Relaxed structures: Ba3Y2S6

In Ba3Y2S6, every Y atom was replaced by Sc, La or Lu. Each began in the structure of Ba3Y2S6, and the atoms and the lattice relaxed within its symmetry.

Ba3Sc2S6 (I4/mmm), held on the lattice of Ba3Y2S6, relaxed in PBEsol (VASP):
{"group": "I4/mmm", "cell": {"a": 5.116, "c": 24.799}, "sites": [["Ba", "2b", 0, 0, 0.5], ["Ba", "4e", 0, 0, 0.3261], ["S", "4e", 0, 0, 0.1988], ["S", "8g", 0, 0.5, 0.0844], ["Sc", "4e", 0, 0, 0.1035]]}
